Relaxed structures: MgNiO2

In MgNiO2, one O atom in 24 (next to 4 Mg and 2 Ni) was replaced by N, F or Cl. All runs used one cell of 48 atoms, in which the atoms and the lattice relaxed.

MgNiO2 (Pmmm), spin-polarized, relaxed in r2SCAN:
{"group": "Pmmm", "cell": {"a": 2.954, "b": 2.956, "c": 4.171}, "sites": [["Mg", "1a", 0, 0, 0], ["Ni", "1h", 0.5, 0.5, 0.5], ["O", "1c", 0, 0, 0.5], ["O", "1f", 0.5, 0.5, 0]]}

N substituting for O (next to 4 Mg and 2 Ni) in MgNiO2 (Pmmm), 1 in 24, spin-polarized, relaxed in r2SCAN:
48
Lattice="5.9096 2.9713 -4.159 -5.9096 -2.9713 -4.159 -5.9092 5.9416 0" pbc="T T T"
O -2.96 -0.001 -6.239
Ni -4.439 1.484 -6.243
Ni -1.479 1.481 -6.238
Ni 1.477 1.486 -6.242
O -5.905 2.98 -6.235
O -2.962 2.96 -6.241
O 0.002 2.961 -6.239
Ni -7.384 4.463 -6.237
Ni -4.424 4.458 -6.233
Ni -1.477 4.456 -6.156
O -5.904 5.941 -6.237
O -2.956 5.952 -6.239
Mg -5.906 -2.956 -4.158
O -7.39 -1.478 -4.158
O -4.432 -1.486 -4.16
Mg -8.853 0.014 -4.158
Mg -5.923 0.01 -4.158
Mg -2.958 -0.015 -4.158
O -1.478 1.442 -4.158
O -10.336 1.495 -4.158
O -7.387 1.485 -4.167
O -4.438 1.476 -4.158
O 1.477 1.486 -4.156
Mg -2.964 2.923 -4.161
Mg 0.003 2.925 -4.161
Mg -8.85 2.96 -4.158
Mg -5.92 2.957 -4.158
Mg 2.954 2.986 -4.158
O -7.383 4.448 -4.158
O -4.419 4.453 -4.159
O 1.465 4.459 -4.159
Mg -5.909 5.927 -4.158
Mg -2.957 5.988 -4.161
Mg 0.009 5.99 -4.161
O -1.476 7.47 -4.158
N -1.477 4.456 -4.131
Ni -1.477 4.456 -2.21
O -2.96 0 -2.078
Ni -4.44 1.483 -2.074
Ni -1.48 1.478 -2.078
Ni 1.477 1.486 -2.073
O -5.902 2.982 -2.082
O -2.959 2.962 -2.076
O 0 2.962 -2.076
Ni -7.384 4.46 -2.079
Ni -4.425 4.458 -2.084
O -5.904 5.943 -2.08
O -2.954 5.951 -2.076

F substituting for O (next to 4 Mg and 2 Ni) in MgNiO2 (Pmmm), 1 in 24, spin-polarized, relaxed in r2SCAN:
{"group": "C2/m", "cell": {"a": 13.257, "b": 8.384, "c": 8.378, "beta": 108.46}, "sites": [["F", "2a", 0, 0, 0], ["Mg", "4i", 0.0002, 0, 0.2601], ["Mg", "4i", 0.0005, 0.5, 0.2511], ["Mg", "4i", 0.1659, 0.5, 0.5823], ["Mg", "4i", 0.1666, 0.5, 0.084], ["Mg", "4i", 0.1677, 0, 0.5837], ["Mg", "4i", 0.1746, 0, 0.0875], ["Ni", "4g", 0, 0.2602, 0], ["Ni", "4h", 0, 0.2509, 0.5], ["Ni", "8j", 0.1659, 0.2496, 0.8332], ["Ni", "8j", 0.1668, 0.2498, 0.3332], ["O", "2b", 0, 0.5, 0], ["O", "2c", 0, 0, 0.5], ["O", "2d", 0, 0.5, 0.5], ["O", "4i", 0.1646, 0.5, 0.8326], ["O", "4i", 0.1651, 0, 0.8355], ["O", "4i", 0.1653, 0, 0.3297], ["O", "4i", 0.167, 0.5, 0.3332], ["O", "8j", 0.0007, 0.2479, 0.2477], ["O", "8j", 0.166, 0.2482, 0.0829], ["O", "8j", 0.1666, 0.2497, 0.5834]]}

F substituting for O (next to 4 Mg and 2 Ni) in MgNiO2 (Pmmm), 1 in 24, spin-polarized, relaxed in PBEsol:
{"group": "C2/m", "cell": {"a": 13.188, "b": 8.341, "c": 8.338, "beta": 108.5}, "sites": [["F", "2a", 0, 0, 0], ["Mg", "4i", 0.0002, 0, 0.2595], ["Mg", "4i", 0.0006, 0.5, 0.2517], ["Mg", "4i", 0.1661, 0.5, 0.5825], ["Mg", "4i", 0.1671, 0.5, 0.0842], ["Mg", "4i", 0.1676, 0, 0.5836], ["Mg", "4i", 0.1742, 0, 0.0873], ["Ni", "4g", 0, 0.2612, 0], ["Ni", "4h", 0, 0.2508, 0.5], ["Ni", "8j", 0.166, 0.2496, 0.8331], ["Ni", "8j", 0.167, 0.2498, 0.3336], ["O", "2b", 0, 0.5, 0], ["O", "2c", 0, 0, 0.5], ["O", "2d", 0, 0.5, 0.5], ["O", "4i", 0.1646, 0.5, 0.8326], ["O", "4i", 0.165, 0, 0.8355], ["O", "4i", 0.1652, 0, 0.3297], ["O", "4i", 0.1671, 0.5, 0.3333], ["O", "8j", 0.0008, 0.2485, 0.2464], ["O", "8j", 0.1653, 0.2487, 0.0822], ["O", "8j", 0.1663, 0.2498, 0.5835]]}

Cl substituting for O (next to 4 Mg and 2 Ni) in MgNiO2 (Pmmm), 1 in 24, spin-polarized, relaxed in r2SCAN:
{"group": "C2/m", "cell": {"a": 13.391, "b": 8.4, "c": 8.467, "beta": 108.44}, "sites": [["Cl", "2a", 0, 0, 0], ["Mg", "4i", 0.0009, 0, 0.2739], ["Mg", "4i", 0.001, 0.5, 0.2524], ["Mg", "4i", 0.1644, 0.5, 0.5798], ["Mg", "4i", 0.1661, 0.5, 0.0855], ["Mg", "4i", 0.1708, 0, 0.5854], ["Mg", "4i", 0.1853, 0, 0.0931], ["Ni", "4g", 0, 0.2646, 0], ["Ni", "4h", 0, 0.253, 0.5], ["Ni", "8j", 0.1645, 0.248, 0.8327], ["Ni", "8j", 0.1673, 0.2492, 0.3332], ["O", "2b", 0, 0.5, 0], ["O", "2c", 0, 0, 0.5], ["O", "2d", 0, 0.5, 0.5], ["O", "4i", 0.1607, 0.5, 0.8307], ["O", "4i", 0.1656, 0.5, 0.3325], ["O", "4i", 0.1672, 0, 0.8333], ["O", "4i", 0.1687, 0, 0.3347], ["O", "8j", 0.0014, 0.2495, 0.2524], ["O", "8j", 0.1664, 0.2496, 0.583], ["O", "8j", 0.17, 0.2498, 0.0853]]}

Cl substituting for O (next to 4 Mg and 2 Ni) in MgNiO2 (Pmmm), 1 in 24, spin-polarized, relaxed in PBEsol:
{"group": "C2/m", "cell": {"a": 13.323, "b": 8.334, "c": 8.437, "beta": 108.5}, "sites": [["Cl", "2a", 0, 0, 0], ["Mg", "4i", 0.0009, 0, 0.2737], ["Mg", "4i", 0.0013, 0.5, 0.2527], ["Mg", "4i", 0.1644, 0.5, 0.5799], ["Mg", "4i", 0.1661, 0.5, 0.0854], ["Mg", "4i", 0.1707, 0, 0.5853], ["Mg", "4i", 0.1855, 0, 0.0931], ["Ni", "4g", 0, 0.2634, 0], ["Ni", "4h", 0, 0.2528, 0.5], ["Ni", "8j", 0.1644, 0.248, 0.8324], ["Ni", "8j", 0.1674, 0.2492, 0.3335], ["O", "2b", 0, 0.5, 0], ["O", "2c", 0, 0, 0.5], ["O", "2d", 0, 0.5, 0.5], ["O", "4i", 0.1601, 0.5, 0.8305], ["O", "4i", 0.1657, 0.5, 0.3326], ["O", "4i", 0.1671, 0, 0.8337], ["O", "4i", 0.1685, 0, 0.3342], ["O", "8j", 0.0014, 0.2496, 0.2519], ["O", "8j", 0.1663, 0.2497, 0.5833], ["O", "8j", 0.1692, 0.2499, 0.0844]]}
